RuBN2 (P-6m2)

RuBN2 was derived from FeBN2 (P-6m2; itself made from BN by substitution) by replacing Fe by Ru.

rVV10: plane-wave DFT (our DFT code), gave the structure
r2SCAN: meta-GGA DFT (our DFT code), at the rVV10 geometry
LDA: plane-wave DFT (VASP), relaxed for itself

Computing times, on virtual CPUs of a shared Intel Xeon (Granite Rapids) server
Method | k-points | One run
rVV10 (our DFT code) | 15×15×6 | 21 s on 1 CPU
LDA (VASP) | 15×15×6 | not given
r2SCAN (our DFT code) | 15×15×6 | 28 s on 1 CPU
One run is the wall time to compute the 4-atom cell from scratch, at fixed geometry with those k-points, plus any analysis of its bands, orbitals and charges, which differs between methods.

A machine-learned potential finds that this structure, once disturbed, distorts and gains at least 325 meV per atom. The density of states is a broadened average over interpolated bands, and can be 20% or more from the value at the Fermi level itself. The Fermi velocity is from interpolated bands, which at times puts it 10 to 20% too low. The geometry comes from the rVV10 functional, which tends to make lattice constants too large, by up to about 3%.

data_RuBN2
_symmetry_space_group_name_H-M 'P-6m2'
_symmetry_Int_Tables_number 187
_cell_length_a 3.037
_cell_length_b 3.037
_cell_length_c 6.129
_cell_angle_alpha 90
_cell_angle_beta 90
_cell_angle_gamma 120
loop_
_atom_site_label
_atom_site_fract_x
_atom_site_fract_y
_atom_site_fract_z
B1 0 0 0.5
N1 0.6667 0.3333 0
N2 0.3333 0.6667 0.5
Ru1 0 0 0

At 0 K, rVV10 finds it unstable, with imaginary vibration at the zone centre (down to 277i cm⁻¹). In rVV10 it is unstable against its elements.

Property | rVV10 | r2SCAN | LDA
Formation energy (eV/atom) | 0.621 | n/a | 0.425
Volume per atom (Å³) | 12.24 | n/a | 10.57
Density of states at E_F (states/eV per atom) | 0.26 | 0.24 | 0.40
Highest phonon at Γ (cm⁻¹) | 991 | n/a | n/a
Mean Fermi velocity (10⁵ m/s) | 5.6 | 6.3 | 4.3

It has no band gap in rVV10, and the states at the Fermi level are mainly Ru d and N p.